Relaxed structures: WMo3P6As2

In WMo3P6As2, one P atom in 18 (site 2 of 6) was replaced by Si, Sn or Te. All runs used one cell of 36 atoms, in which the atoms and the lattice relaxed.

Si substituting for P (site 2 of 6) in WMo3P6As2 (Cm), 1 in 18, relaxed in r2SCAN:
36
Lattice="-5.6881 -4.7883 -0.0009 5.6881 -4.7883 0.0009 -0.1452 0 10.1376" pbc="T T T"
Mo 1.025 -6.387 0.045
Mo -4.67 -4.788 0.049
Mo 1.025 -3.19 0.045
P 3.424 -6.39 1.003
P -2.253 -4.788 0.987
P 3.424 -3.187 1.003
P 0.719 -7.976 1.9
P 0.714 -4.788 1.897
P 0.719 -1.6 1.9
W -1.068 -6.383 2.533
W 4.619 -4.788 2.53
W -1.068 -3.194 2.533
As -3.427 -6.376 3.547
As 2.255 -4.788 3.541
As -3.427 -3.201 3.547
P -0.856 -7.984 4.465
P -0.84 -4.788 4.485
P -0.856 -1.592 4.465
Mo 0.955 -6.398 5.076
Mo -4.739 -4.788 5.105
Mo 0.955 -3.178 5.076
P 3.33 -6.366 6.066
P -2.347 -4.788 6.07
P 3.33 -3.21 6.066
P 0.636 -7.956 6.951
Si 0.674 -4.788 6.981
P 0.636 -1.621 6.951
Mo -1.177 -6.407 7.603
Mo 4.567 -4.788 7.606
Mo -1.177 -3.17 7.603
As -3.521 -6.382 8.614
As -3.521 -3.195 8.614
As 2.218 -4.788 8.65
P -0.915 -7.977 9.537
P -0.913 -4.788 9.496
P -0.915 -1.6 9.537

Si substituting for P (site 2 of 6) in WMo3P6As2 (Cm), 1 in 18, relaxed in PBEsol:
36
Lattice="-5.6587 -4.7346 0.0048 5.6587 -4.7346 -0.0048 -0.1546 0 10.0556" pbc="T T T"
Mo 1.019 -6.314 0.037
Mo -4.646 -4.735 0.047
Mo 1.019 -3.155 0.037
P 3.374 -6.319 0.991
P -2.274 -4.735 0.982
P 3.374 -3.15 0.991
P 0.724 -7.887 1.88
P 0.72 -4.735 1.878
P 0.724 -1.582 1.88
W -1.063 -6.311 2.506
W 4.594 -4.735 2.495
W -1.063 -3.158 2.506
As -3.389 -6.304 3.533
As 2.265 -4.735 3.522
As -3.389 -3.165 3.533
P -0.865 -7.895 4.432
P -0.865 -1.574 4.432
P -0.85 -4.735 4.45
Mo 0.943 -6.327 5.03
Mo 0.943 -3.142 5.03
Mo -4.722 -4.735 5.065
P 3.277 -6.293 6.02
P -2.372 -4.735 6.028
P 3.277 -3.176 6.02
P 0.634 -7.867 6.893
Si 0.68 -4.735 6.93
P 0.634 -1.603 6.893
Mo -1.176 -6.334 7.536
Mo 4.539 -4.735 7.533
Mo -1.176 -3.135 7.536
As -3.483 -6.31 8.555
As 2.233 -4.735 8.594
As -3.483 -3.159 8.555
P -0.929 -4.735 9.419
P -0.928 -7.887 9.458
P -0.928 -1.583 9.458

Si substituting for P (site 2 of 6) in WMo3P6As2 (Cm), 1 in 18, relaxed in HSE06:
36
Lattice="-5.6515 -4.7447 0.0012 5.6515 -4.7447 -0.0012 -0.148 0 10.0715" pbc="T T T"
Mo 1.016 -6.329 0.04
Mo -4.643 -4.745 0.046
Mo 1.016 -3.161 0.04
P 3.388 -6.331 0.993
P -2.253 -4.745 0.979
P 3.388 -3.158 0.993
P 0.72 -7.903 1.882
P 0.715 -4.745 1.88
P 0.72 -1.586 1.882
W -1.061 -6.325 2.513
W 4.591 -4.745 2.508
W -1.061 -3.164 2.513
As -3.4 -6.318 3.53
As 2.247 -4.745 3.52
As -3.4 -3.172 3.53
P -0.854 -7.91 4.442
P -0.854 -1.579 4.442
P -0.839 -4.745 4.459
Mo 0.945 -6.34 5.04
Mo 0.945 -3.149 5.04
Mo -4.714 -4.745 5.072
P 3.296 -6.307 6.032
P -2.347 -4.745 6.036
P 3.296 -3.182 6.032
P 0.633 -7.882 6.905
Si 0.675 -4.745 6.938
P 0.633 -1.607 6.905
Mo -1.169 -6.348 7.553
Mo 4.54 -4.745 7.553
Mo -1.169 -3.142 7.553
As -3.491 -6.324 8.562
As 2.216 -4.745 8.6
As -3.491 -3.166 8.562
P -0.914 -4.745 9.435
P -0.916 -7.904 9.474
P -0.916 -1.586 9.474

Sn substituting for P (site 2 of 6) in WMo3P6As2 (Cm), 1 in 18, relaxed in r2SCAN:
36
Lattice="-5.7138 -4.809 -0.0011 5.7138 -4.809 0.0011 -0.1455 0 10.2098" pbc="T T T"
Mo -4.712 -4.809 0.044
Mo 1.021 -6.422 0.063
Mo 1.021 -3.196 0.063
P 3.444 -6.434 1.02
P -2.268 -4.809 0.999
P 3.444 -3.184 1.02
P 0.713 -8.016 1.904
P 0.703 -4.809 1.919
P 0.713 -1.602 1.904
W -1.073 -6.409 2.548
W 4.63 -4.809 2.53
W -1.073 -3.209 2.548
As -3.445 -6.383 3.545
As 2.263 -4.809 3.545
As -3.445 -3.235 3.545
P -0.858 -8.026 4.472
P -0.837 -4.809 4.505
P -0.858 -1.592 4.472
Mo 0.971 -6.47 5.04
Mo 0.971 -3.148 5.04
Mo -4.768 -4.809 5.124
P 3.354 -6.401 6.083
P -2.357 -4.809 6.115
P 3.354 -3.217 6.083
P 0.614 -7.997 6.971
P 0.614 -1.621 6.971
Sn 0.823 -4.809 7.113
Mo -1.245 -6.475 7.678
Mo 4.595 -4.809 7.655
Mo -1.245 -3.143 7.678
As -3.576 -6.409 8.662
As -3.576 -3.209 8.662
As 2.396 -4.809 8.978
P -0.918 -7.998 9.615
P -0.946 -4.809 9.572
P -0.918 -1.619 9.615

Sn substituting for P (site 2 of 6) in WMo3P6As2 (Cm), 1 in 18, relaxed in PBEsol:
36
Lattice="-5.6826 -4.7548 0.005 5.6826 -4.7548 -0.005 -0.1556 0 10.1253" pbc="T T T"
Mo -4.687 -4.755 0.043
Mo 1.014 -6.347 0.054
Mo 1.014 -3.162 0.054
P 3.392 -6.365 1.007
P -2.293 -4.755 0.994
P 3.392 -3.145 1.007
P 0.717 -7.925 1.885
P 0.71 -4.755 1.898
P 0.717 -1.584 1.885
W -1.067 -6.335 2.519
W 4.603 -4.755 2.493
W -1.067 -3.174 2.519
As -3.405 -6.311 3.53
As 2.273 -4.755 3.527
As -3.405 -3.199 3.53
P -0.865 -7.935 4.434
P -0.865 -1.575 4.434
P -0.844 -4.755 4.471
Mo 0.959 -6.395 4.997
Mo 0.959 -3.115 4.997
Mo -4.749 -4.755 5.083
P 3.302 -6.33 6.031
P 3.302 -3.179 6.031
P -2.383 -4.755 6.071
P 0.608 -7.907 6.908
P 0.608 -1.603 6.908
Sn 0.832 -4.755 7.074
Mo -1.243 -6.397 7.607
Mo 4.562 -4.755 7.577
Mo -1.243 -3.112 7.607
As -3.541 -6.337 8.599
As -3.541 -3.172 8.599
As 2.417 -4.755 8.933
P -0.928 -7.905 9.533
P -0.967 -4.755 9.492
P -0.928 -1.605 9.533

Sn substituting for P (site 2 of 6) in WMo3P6As2 (Cm), 1 in 18, relaxed in HSE06:
36
Lattice="-5.6767 -4.7661 0.0012 5.6767 -4.7661 -0.0012 -0.1486 0 10.1405" pbc="T T T"
Mo -4.683 -4.766 0.041
Mo 1.013 -6.364 0.057
Mo 1.013 -3.168 0.057
P 3.407 -6.378 1.009
P -2.269 -4.766 0.991
P 3.407 -3.154 1.009
P 0.713 -7.944 1.887
P 0.705 -4.766 1.9
P 0.713 -1.588 1.887
W -1.065 -6.351 2.527
W 4.601 -4.766 2.508
W -1.065 -3.181 2.527
As -3.418 -6.327 3.527
As 2.254 -4.766 3.524
As -3.418 -3.205 3.527
P -0.855 -7.952 4.446
P -0.855 -1.58 4.446
P -0.836 -4.766 4.479
Mo 0.959 -6.409 5.006
Mo 0.959 -3.123 5.006
Mo -4.742 -4.766 5.089
P 3.323 -6.344 6.045
P 3.323 -3.188 6.045
P -2.358 -4.766 6.079
P 0.61 -7.927 6.922
P 0.61 -1.606 6.922
Sn 0.825 -4.766 7.073
Mo -1.235 -6.413 7.624
Mo 4.567 -4.766 7.598
Mo -1.235 -3.119 7.624
As -3.547 -6.352 8.607
As -3.547 -3.18 8.607
As 2.393 -4.766 8.924
P -0.917 -7.926 9.549
P -0.949 -4.766 9.507
P -0.917 -1.606 9.549

Te substituting for P (site 2 of 6) in WMo3P6As2 (Cm), 1 in 18, relaxed in r2SCAN:
36
Lattice="-5.7133 -4.8094 -0.0014 5.7133 -4.8094 0.0014 -0.1449 0 10.2292" pbc="T T T"
Mo -4.698 -4.809 0.031
Mo 1.028 -6.421 0.057
Mo 1.028 -3.198 0.057
P 3.439 -6.428 1.02
P -2.286 -4.809 1.014
P 3.439 -3.191 1.02
P 0.703 -8.02 1.914
P 0.698 -4.809 1.932
P 0.703 -1.598 1.914
W -1.082 -6.413 2.547
W 4.625 -4.809 2.535
W -1.082 -3.205 2.547
As -3.445 -6.389 3.548
As -3.445 -3.23 3.548
As 2.265 -4.809 3.555
P -0.85 -8.027 4.474
P -0.851 -4.809 4.488
P -0.85 -1.592 4.474
Mo 0.976 -6.467 5.072
Mo -4.756 -4.809 5.129
Mo 0.976 -3.152 5.072
P 3.37 -6.416 6.083
P -2.36 -4.809 6.118
P 3.37 -3.203 6.083
P 0.617 -8.042 6.997
P 0.617 -1.577 6.997
Te 0.761 -4.809 7.106
Mo -1.222 -6.466 7.68
Mo 4.562 -4.809 7.661
Mo -1.222 -3.152 7.68
As -3.568 -6.416 8.685
As -3.568 -3.203 8.685
As 2.386 -4.809 8.987
P -0.904 -8.008 9.638
P -0.935 -4.809 9.647
P -0.904 -1.611 9.638

Te substituting for P (site 2 of 6) in WMo3P6As2 (Cm), 1 in 18, relaxed in PBEsol:
36
Lattice="-5.6834 -4.7531 0.005 5.6834 -4.7531 -0.005 -0.1556 0 10.1435" pbc="T T T"
Mo 1.022 -6.344 0.049
Mo -4.674 -4.753 0.032
Mo 1.022 -3.162 0.049
P 3.389 -6.356 1.008
P -2.309 -4.753 1.008
P 3.389 -3.15 1.008
P 0.71 -7.926 1.894
P 0.705 -4.753 1.911
P 0.71 -1.58 1.894
W -1.075 -6.337 2.517
W 4.601 -4.753 2.498
W -1.075 -3.169 2.517
As -3.404 -6.314 3.533
As 2.276 -4.753 3.534
As -3.404 -3.192 3.533
P -0.858 -7.932 4.436
P -0.858 -1.574 4.436
P -0.856 -4.753 4.456
Mo 0.963 -6.387 5.026
Mo 0.963 -3.119 5.026
Mo -4.738 -4.753 5.086
P 3.316 -6.341 6.031
P 3.316 -3.165 6.031
P -2.385 -4.753 6.074
P 0.61 -7.944 6.933
P 0.61 -1.562 6.933
Te 0.769 -4.753 7.063
Mo -1.224 -6.387 7.611
Mo 4.528 -4.753 7.584
Mo -1.224 -3.12 7.611
As -3.536 -6.34 8.621
As -3.536 -3.166 8.621
As 2.406 -4.753 8.94
P -0.917 -7.911 9.554
P -0.955 -4.753 9.563
P -0.917 -1.595 9.554

Te substituting for P (site 2 of 6) in WMo3P6As2 (Cm), 1 in 18, relaxed in HSE06:
36
Lattice="-5.6756 -4.7682 0.0005 5.6756 -4.7682 -0.0005 -0.1474 0 10.1517" pbc="T T T"
Mo 1.019 -6.364 0.049
Mo -4.668 -4.768 0.027
Mo 1.019 -3.172 0.049
P 3.403 -6.375 1.008
P -2.286 -4.768 1.004
P 3.403 -3.162 1.008
P 0.703 -7.951 1.897
P 0.699 -4.768 1.913
P 0.703 -1.585 1.897
W -1.074 -6.358 2.524
W 4.596 -4.768 2.511
W -1.074 -3.179 2.524
As -3.416 -6.336 3.528
As 2.256 -4.768 3.531
As -3.416 -3.201 3.528
P -0.846 -7.958 4.444
P -0.846 -1.579 4.444
P -0.848 -4.768 4.457
Mo 0.965 -6.406 5.036
Mo 0.965 -3.131 5.036
Mo -4.728 -4.768 5.09
P 3.336 -6.361 6.042
P 3.336 -3.176 6.042
P -2.356 -4.768 6.077
P 0.612 -7.972 6.943
P 0.612 -1.564 6.943
Te 0.759 -4.768 7.056
Mo -1.21 -6.405 7.621
Mo 4.532 -4.768 7.602
Mo -1.21 -3.131 7.621
As -3.539 -6.361 8.622
As -3.539 -3.176 8.622
As 2.375 -4.768 8.918
P -0.902 -7.94 9.565
P -0.935 -4.768 9.573
P -0.902 -1.596 9.565
